Relaxed structures: In2Al8As5Sb5

In In2Al8As5Sb5, one As atom in 10 (site 2 of 5) was replaced by Si or P. All runs used one cell of 40 atoms, in which the atoms and the lattice relaxed.

Si substituting for As (site 2 of 5) in In2Al8As5Sb5 (P1), 1 in 10, relaxed in r2SCAN:
40
Lattice="0.0003 8.4219 -0.0012 -0.5039 -4.212 7.3718 17.4766 -2.1049 0.0561" pbc="T T T"
Al 17.385 2.106 0.07
Al 17.338 6.316 0.058
Sb 7.787 0.001 0.565
Sb 7.794 4.209 0.563
Al 10.423 -0.006 0.737
Al 10.428 4.217 0.735
As 0.638 2.106 1.256
In 3.265 2.118 1.333
As 0.645 6.315 1.256
In 3.276 6.306 1.333
Sb 11.246 -2.104 2.106
Al 13.931 -2.105 2.093
Sb 11.257 2.106 2.084
Al 13.939 2.106 2.15
Sb 4.283 0.005 2.823
Sb 4.31 4.209 2.83
Al 6.915 0.003 3.089
Al 6.933 4.206 3.09
Sb 14.673 -0.019 3.566
Sb 14.674 4.23 3.566
Al -0.166 2.114 3.683
Al -0.164 6.305 3.682
As 7.58 -2.104 4.3
As 7.609 2.102 4.3
Al 10.065 -2.104 4.48
Al 10.106 2.104 4.482
As 0.378 -0.001 5.01
As 0.394 4.209 5.011
In 2.995 4.209 5.247
In 2.988 0.001 5.253
Sb 11.046 -4.199 5.746
Sb 11.051 -0.012 5.745
Al 13.722 -4.253 6.077
Al 13.724 0.041 6.077
As 4.006 -2.105 6.426
As 4.015 2.104 6.424
Al 6.468 -2.106 6.547
Al 6.48 2.103 6.543
As 14.397 -2.106 7.224
Si 14.402 2.105 7.229

Si substituting for As (site 2 of 5) in In2Al8As5Sb5 (P1), 1 in 10, relaxed in PBEsol:
40
Lattice="0.0005 8.396 -0.0019 -0.5015 -4.1997 7.357 17.4127 -2.098 0.0578" pbc="T T T"
Al 17.326 2.1 0.075
Al 17.278 6.296 0.064
Sb 7.755 0.001 0.565
Sb 7.763 4.196 0.562
Al 10.386 -0.006 0.733
Al 10.392 4.206 0.731
As 0.637 2.098 1.255
In 3.256 2.113 1.33
As 0.646 6.297 1.254
In 3.269 6.286 1.33
Sb 11.206 -2.097 2.107
Al 13.881 -2.099 2.086
Sb 11.217 2.1 2.083
Al 13.89 2.099 2.148
Sb 4.264 0.006 2.82
Sb 4.294 4.196 2.828
Al 6.89 0.003 3.084
Al 6.912 4.191 3.085
Sb 14.617 -0.022 3.56
Sb 14.619 4.221 3.559
Al -0.162 2.108 3.674
Al -0.16 6.285 3.672
As 7.55 -2.098 4.293
As 7.586 2.094 4.293
Al 10.027 -2.097 4.474
Al 10.075 2.097 4.477
As 0.366 -0.001 5.001
As 0.381 4.196 5.004
In 2.966 0 5.241
In 2.973 4.195 5.234
Sb 11.017 -4.184 5.734
Sb 11.023 -0.015 5.734
Al 13.681 -4.241 6.066
Al 13.684 0.041 6.066
As 3.983 -2.099 6.408
As 3.994 2.098 6.405
Al 6.44 -2.1 6.533
Al 6.455 2.096 6.527
As 14.345 -2.1 7.209
Si 14.351 2.098 7.214

P substituting for As (site 2 of 5) in In2Al8As5Sb5 (P1), 1 in 10, relaxed in r2SCAN:
40
Lattice="-0.0017 8.4795 -0.0028 -0.519 -4.2421 7.3366 17.3617 -2.1234 0.0101" pbc="T T T"
Al 17.285 2.115 0.018
Al 17.229 6.356 0.009
Sb 7.725 -0.003 0.535
Sb 7.719 4.238 0.534
Al 10.349 -0.003 0.724
Al 10.344 4.238 0.723
As 0.62 2.112 1.234
As 0.614 6.367 1.233
In 3.283 2.115 1.342
In 3.273 6.367 1.341
Sb 11.174 -2.122 2.029
Sb 11.152 2.118 2.039
Al 13.841 -2.124 2.064
Al 13.814 2.116 2.113
Sb 4.241 -0.001 2.788
Sb 4.222 4.243 2.785
Al 6.86 -0.007 3.057
Al 6.846 4.239 3.055
Sb 14.578 -0.007 3.496
Sb 14.576 4.239 3.495
Al -0.157 -2.123 3.667
Al -0.156 2.119 3.665
As 7.529 2.118 4.248
As 7.555 -2.125 4.25
Al 10.051 -2.125 4.43
Al 10.013 2.117 4.43
As 0.371 -0.002 4.981
As 0.356 4.238 4.985
In 2.989 -0.004 5.225
In 2.977 4.238 5.228
Sb 10.953 -4.252 5.702
Sb 10.949 0.006 5.701
Al 13.604 -4.29 6.002
Al 13.602 0.04 6
As 3.965 -2.123 6.38
As 3.957 2.119 6.38
Al 6.425 -2.126 6.491
Al 6.414 2.116 6.493
As 14.284 -2.125 7.161
P 14.29 2.115 7.163

P substituting for As (site 2 of 5) in In2Al8As5Sb5 (P1), 1 in 10, relaxed in PBEsol:
40
Lattice="-0.0059 8.4552 0.0026 -0.5101 -4.225 7.3243 17.2937 -2.1259 0.0201" pbc="T T T"
Al 17.222 2.1 0.034
Al 17.164 6.329 0.028
Sb 7.682 -0.007 0.539
Sb 7.673 4.222 0.541
Al 10.304 -0.007 0.729
Al 10.297 4.221 0.73
As 0.626 2.105 1.236
As 0.615 6.348 1.237
In 3.279 2.108 1.342
In 3.264 6.35 1.343
Sb 11.13 -2.12 2.031
Sb 11.103 2.108 2.046
Al 13.789 -2.123 2.068
Al 13.76 2.105 2.121
Sb 4.223 -0.001 2.791
Sb 4.198 4.233 2.789
Al 6.838 -0.01 3.059
Al 6.818 4.226 3.059
Sb 14.523 -0.012 3.499
Sb 14.519 4.223 3.501
Al -0.145 -2.114 3.659
Al -0.146 2.115 3.66
As 7.533 -2.122 4.249
As 7.498 2.11 4.249
Al 10.025 -2.121 4.432
Al 9.979 2.109 4.435
As 0.363 0 4.975
As 0.345 4.228 4.982
In 2.97 -0.002 5.221
In 2.957 4.228 5.227
Sb 10.924 -4.243 5.702
Sb 10.917 0.005 5.703
Al 13.567 -4.282 6.001
Al 13.563 0.038 6.002
As 3.945 -2.115 6.367
As 3.933 2.115 6.37
Al 6.402 -2.119 6.483
Al 6.386 2.111 6.488
As 14.233 -2.122 7.162
P 14.239 2.106 7.167
